Relaxed structures: SrZnBi2

One point defect at a time was put into SrZnBi2: Sr vacancy; C interstitial. The perfect cell has 32 atoms. Its lattice was held, and the atoms relaxed.

SrZnBi2 (I4/mmm), relaxed in r2SCAN:
{"group": "I4/mmm", "cell": {"a": 4.562, "c": 23.045}, "sites": [["Bi", "4c", 0, 0.5, 0], ["Bi", "4e", 0, 0, 0.3247], ["Sr", "4e", 0, 0, 0.1182], ["Zn", "4d", 0, 0.5, 0.25]]}

SrZnBi2 (started in I4/mmm), relaxed in PBEsol (doubtful: it relaxed to a cell whose proportions differ from the given one's by over 8%):
{"group": "C2/m", "cell": {"a": 6.441, "b": 6.441, "c": 11.403, "beta": 106.41}, "sites": [["Bi", "4e", 0.25, 0.25, 0], ["Bi", "4i", 0.1707, 0.5, 0.3415], ["Sr", "4i", 0.1229, 0, 0.2459], ["Zn", "4h", 0, 0.2499, 0.5]]}

SrZnBi2 (I4/mmm), relaxed in r2SCAN+D4:
{"group": "I4/mmm", "cell": {"a": 4.549, "c": 22.812}, "sites": [["Bi", "4c", 0, 0.5, 0], ["Bi", "4e", 0, 0, 0.3254], ["Sr", "4e", 0, 0, 0.1188], ["Zn", "4d", 0, 0.5, 0.25]]}

A neutral Sr vacancy in SrZnBi2 (I4/mmm), 32-atom cell, relaxed in r2SCAN:
31
Lattice="0 -9.1245 0 9.1245 0 0 -2.2811 -2.2811 11.5223" pbc="T T T"
Bi 4.648 -6.86 0.068
Bi 2.265 -4.476 0.068
Bi 6.775 -4.479 0.078
Bi 4.645 -2.35 0.078
Sr -0.009 -9.134 2.748
Sr 4.554 -9.129 2.832
Sr -0.005 -4.571 2.832
Bi 2.295 -6.829 4.03
Bi 6.816 -6.828 4.026
Bi 2.297 -2.309 4.026
Bi 6.819 -2.305 4.034
Zn 2.138 -9.133 5.737
Zn 6.97 -9.128 5.74
Zn -0.008 -6.987 5.737
Zn 4.555 -6.814 5.713
Zn 2.31 -4.57 5.713
Zn 6.797 -4.571 5.711
Zn 4.553 -2.328 5.711
Zn -0.003 -2.154 5.74
Bi 4.555 -9.131 7.402
Bi -0.007 -4.57 7.402
Bi 4.555 -4.569 7.49
Bi -0.003 -9.127 7.66
Sr 2.286 -6.839 8.74
Sr 6.825 -6.844 8.726
Sr 2.281 -2.3 8.726
Sr 6.828 -2.296 8.726
Bi -0.021 -11.318 11.512
Bi 4.49 -11.324 11.502
Bi -2.193 -9.146 11.512
Bi -2.199 -4.635 11.502

A neutral Sr vacancy in SrZnBi2 (I4/mmm), 32-atom cell, relaxed in PBEsol (doubtful: it relaxed to a cell whose proportions differ from the given one's by over 8%):
31
Lattice="0 -9.1094 0 9.1094 0 0 -2.2773 -2.2773 10.9385" pbc="T T T"
Bi 4.602 -6.836 0.099
Bi 2.273 -4.507 0.099
Bi 6.786 -4.512 0.11
Bi 4.597 -2.323 0.11
Sr -0.011 -9.121 2.709
Sr 4.554 -9.118 2.816
Sr -0.009 -4.555 2.816
Bi 2.337 -6.772 3.687
Bi 6.768 -6.776 3.716
Bi 2.334 -2.342 3.716
Bi 6.77 -2.34 3.749
Zn 2.158 -9.1 5.398
Zn 6.946 -9.099 5.418
Zn 0.01 -6.952 5.398
Zn 4.538 -6.722 5.44
Zn 2.387 -4.571 5.44
Zn 0.01 -2.164 5.418
Zn 6.719 -4.574 5.457
Zn 4.536 -2.391 5.457
Bi 4.543 -9.104 7.059
Bi 0.005 -4.566 7.059
Bi 0.009 -9.1 7.315
Bi 4.546 -4.563 7.321
Sr 2.274 -6.835 8.239
Sr 6.83 -6.839 8.195
Sr 2.27 -2.279 8.195
Sr 6.835 -2.275 8.17
Bi -0.004 -11.346 10.936
Bi 4.505 -11.342 10.925
Bi -2.237 -9.114 10.936
Bi -2.232 -4.604 10.925

A neutral C interstitial in SrZnBi2 (I4/mmm), 32-atom cell, relaxed in r2SCAN:
33
Lattice="0 -9.1245 0 9.1245 0 0 -2.2811 -2.2811 11.5223" pbc="T T T"
Bi 4.525 -6.785 0.061
Bi 2.34 -4.599 0.061
Bi 6.784 -4.617 0.304
Bi 4.507 -2.34 0.304
Sr 0.033 -9.092 2.555
Sr 4.583 -9.015 2.745
Sr 0.109 -4.541 2.745
Sr 4.514 -4.61 3.046
Bi 6.946 -2.178 3.928
Bi 6.946 -6.86 4.019
Bi 2.264 -2.179 4.019
Bi 2.236 -6.888 4.064
Zn 6.949 -4.482 5.618
Zn 4.643 -2.175 5.618
Zn 4.605 -6.888 5.696
Zn 2.236 -4.519 5.696
Zn 2.232 -9.11 5.839
Zn 6.961 -9.118 5.786
Zn 0.014 -6.893 5.839
Zn 0.006 -2.163 5.786
Bi 4.623 -4.501 7.234
Bi 4.592 -9.097 7.45
Bi 0.027 -4.533 7.45
Bi 0.03 -9.095 7.629
Sr 6.848 -2.277 8.704
Sr 6.792 -6.764 8.804
Sr 2.36 -2.333 8.804
Sr 2.356 -6.768 8.859
C 3.896 -5.228 10.338
Bi 6.821 -9.137 11.413
Bi 6.813 -4.525 11.409
Bi -0.012 -2.304 11.413
Bi 4.599 -2.312 11.409

A neutral C interstitial in SrZnBi2 (I4/mmm), 32-atom cell, relaxed in PBEsol (doubtful: it relaxed to a cell whose proportions differ from the given one's by over 8%):
33
Lattice="0 -9.1094 0 9.1094 0 0 -2.2773 -2.2773 10.9385" pbc="T T T"
Bi 4.52 -6.801 0.025
Bi 2.308 -4.589 0.025
Bi 6.806 -4.626 0.194
Bi 4.483 -2.303 0.194
Sr 0.028 -9.082 2.572
Sr 4.577 -9.021 2.703
Sr 0.089 -4.533 2.703
Sr 4.517 -4.592 2.859
Bi 6.893 -2.217 3.593
Bi 2.263 -6.847 3.773
Bi 6.892 -6.813 3.753
Bi 2.296 -2.218 3.753
Zn 6.881 -4.454 5.387
Zn 4.655 -2.229 5.387
Zn 2.253 -9.09 5.516
Zn 6.922 -9.126 5.455
Zn 0.019 -6.857 5.516
Zn 4.581 -6.831 5.467
Zn 2.278 -4.529 5.467
Zn -0.017 -2.187 5.455
Bi 4.592 -9.095 7.164
Bi 0.015 -4.517 7.164
Bi 4.585 -4.524 7.161
Bi 0.026 -9.083 7.283
Sr 6.852 -2.258 8.214
Sr 2.331 -6.779 8.309
Sr 6.841 -6.806 8.25
Sr 2.304 -2.268 8.25
C 4.02 -5.089 9.715
Bi 6.82 -9.121 10.879
Bi 6.799 -4.55 10.859
Bi -0.011 -2.289 10.879
Bi 4.559 -2.31 10.859

A neutral C interstitial in SrZnBi2 (I4/mmm), 32-atom cell, relaxed in r2SCAN+D4:
33
Lattice="0 -9.0977 0 9.0977 0 0 -2.2744 -2.2744 11.406" pbc="T T T"
Bi 4.512 -6.768 0.053
Bi 2.33 -4.586 0.053
Bi 6.767 -4.608 0.302
Bi 4.489 -2.331 0.302
Sr 0.033 -9.064 2.544
Sr 4.569 -8.99 2.728
Sr 0.107 -4.528 2.728
Sr 4.502 -4.596 3.019
Bi 6.924 -2.174 3.87
Bi 2.231 -6.867 4.01
Bi 6.924 -6.839 3.964
Bi 2.258 -2.174 3.964
Zn 4.592 -6.872 5.641
Zn 2.226 -4.506 5.641
Zn 6.932 -4.468 5.56
Zn 4.63 -2.165 5.56
Zn 6.941 -9.092 5.728
Zn 0.005 -2.157 5.728
Zn 2.224 -9.084 5.781
Zn 0.014 -6.874 5.781
Bi 4.609 -4.488 7.172
Bi 4.577 -9.073 7.394
Bi 0.025 -4.521 7.394
Bi 0.03 -9.068 7.573
Sr 6.826 -2.272 8.607
Sr 6.772 -6.746 8.702
Sr 2.352 -2.326 8.702
Sr 2.353 -6.744 8.755
C 3.9 -5.198 10.227
Bi 6.801 -9.109 11.299
Bi 6.792 -4.516 11.298
Bi -0.011 -2.297 11.299
Bi 4.582 -2.306 11.298
